Relaxed structures: BN

Biaxial strain was applied to BN in the (110) plane. Positive strain is tensile. The atoms and the rest of the lattice relaxed, so that the only stress is the imposed one.

BN (F-43m), relaxed in PBE+D3 (GPAW):
{"group": "F-43m", "cell": {"a": 3.615}, "sites": [["B", "4a", 0, 0, 0], ["N", "4c", 0.25, 0.25, 0.25]]}

BN (F-43m), +1% biaxial strain in the (110) plane, relaxed in PBEsol (VASP):
{"group": "Imm2", "cell": {"a": 2.545, "b": 2.577, "c": 3.644}, "sites": [["B", "2a", 0, 0, 0.9999], ["N", "2b", 0, 0.5, 0.7501]]}

BN (F-43m), +1% biaxial strain in the (110) plane, relaxed in PBE+D3 (GPAW):
{"group": "Imm2", "cell": {"a": 2.551, "b": 2.582, "c": 3.651}, "sites": [["B", "2a", 0, 0, 0.0001], ["N", "2b", 0, 0.5, 0.2499]]}

BN (F-43m), +2% biaxial strain in the (110) plane, relaxed in PBEsol (VASP):
{"group": "Imm2", "cell": {"a": 2.54, "b": 2.602, "c": 3.68}, "sites": [["B", "2a", 0, 0, 0.0001], ["N", "2b", 0, 0.5, 0.2499]]}

BN (F-43m), +2% biaxial strain in the (110) plane, relaxed in PBE+D3 (GPAW):
{"group": "Imm2", "cell": {"a": 2.546, "b": 2.607, "c": 3.687}, "sites": [["B", "2a", 0, 0, 0], ["N", "2b", 0, 0.5, 0.25]]}

BN (F-43m), +3% biaxial strain in the (110) plane, relaxed in PBEsol (VASP):
{"group": "Imm2", "cell": {"a": 2.536, "b": 2.628, "c": 3.716}, "sites": [["B", "2a", 0, 0, 0], ["N", "2b", 0, 0.5, 0.25]]}

BN (F-43m), +3% biaxial strain in the (110) plane, relaxed in PBE+D3 (GPAW):
{"group": "Imm2", "cell": {"a": 2.541, "b": 2.633, "c": 3.723}, "sites": [["B", "2a", 0, 0, 0.9998], ["N", "2b", 0, 0.5, 0.2502]]}

BN (F-43m), +3% biaxial strain in the (110) plane, other dimensions held, relaxed in PBEsol (VASP):
{"group": "Imm2", "cell": {"a": 2.551, "b": 2.628, "c": 3.716}, "sites": [["B", "2a", 0, 0, 0.9999], ["N", "2b", 0, 0.5, 0.2501]]}

BN (F-43m), +3% biaxial strain in the (110) plane, other dimensions held, relaxed in PBE+D3 (GPAW):
{"group": "Imm2", "cell": {"a": 2.556, "b": 2.633, "c": 3.723}, "sites": [["B", "2a", 0, 0, 0.9998], ["N", "2b", 0, 0.5, 0.2502]]}
